Crystal record: ZrNbV2N4 (Pmm2)

This crystal was modelled from ZrNbW2N4 (Pmm2; itself made from NbN by substitution) by replacing W by V.

We optimised the atoms and lattice with plane-wave r2SCAN in our DFT code, keeping the symmetry. We then ran the hybrid HSE06 (our DFT code) on the result. For comparison we relaxed it with PBEsol (our DFT code).

Computing times, on virtual CPUs of a shared AMD EPYC server
Method | k-points | One run
r2SCAN (our DFT code) | 12×7×7 | 68 s on 1 CPU
PBEsol (our DFT code) | 12×7×7 | 55 s on 1 CPU
TM (VASP) | 12×7×7 | not given
SCAN (VASP) | 12×7×7 | not given
HSE06 (our DFT code) | 10×6×6 | 77 s on 4 CPUs
One run is the wall time to compute the 8-atom cell from scratch, at fixed geometry with those k-points, plus any analysis of its bands, orbitals and charges, which differs between methods.

The resistivity is only the part that phonons cause in a perfect, ordered crystal, by the Boltzmann equation with harmonic phonons and no thermal expansion. In tests, half of 74 compounds measured 1.1 to 2 times r2SCAN's value, or 1.2 to 2.1 times PBEsol's, in part from their defects. A quarter measured more, carbides often several times as much, and a few about a third less than was computed. The mean over directions is the inverse of the mean conductivity, and is near a polycrystal's value. HSE06 tends to make a metal's bands too wide and its moments too large, so a GGA is often nearer to measurement. The density of states is a broadened average over interpolated bands, and can be 20% or more from the value at the Fermi level itself.

The crystal is orthorhombic (Pmm2). Its primitive cell in extended XYZ format, in Å:
8
Lattice="2.9418 0 0 0 5.3628 0 0 0 5.0233" pbc="T T T"
N 0 1.276 0.074
N 0 4.087 0.074
N 1.471 1.333 2.424
N 1.471 4.029 2.424
Zr 1.471 2.681 4.218
Nb 0 0 3.32
V 0 2.681 1.705
V 1.471 0 0.83

Property | r2SCAN | HSE06 | PBEsol
Formation energy (eV/atom) | −1.344 | n/a | −1.355
Volume per atom (Å³) | 9.91 | n/a | 9.69
Resistivity from phonons at 300 K (mean over directions), in μΩ cm | 52.1 | n/a | 35.4
Bulk modulus (GPa) | n/a | n/a | 316
Density of states at E_F (states/eV per atom) | 0.47 | 0.35 | 0.47

It has no band gap in r2SCAN, and the states at the Fermi level are mainly V d. It has none in HSE06 either.

At 0 K, r2SCAN finds no imaginary vibration in a supercell of 128 atoms.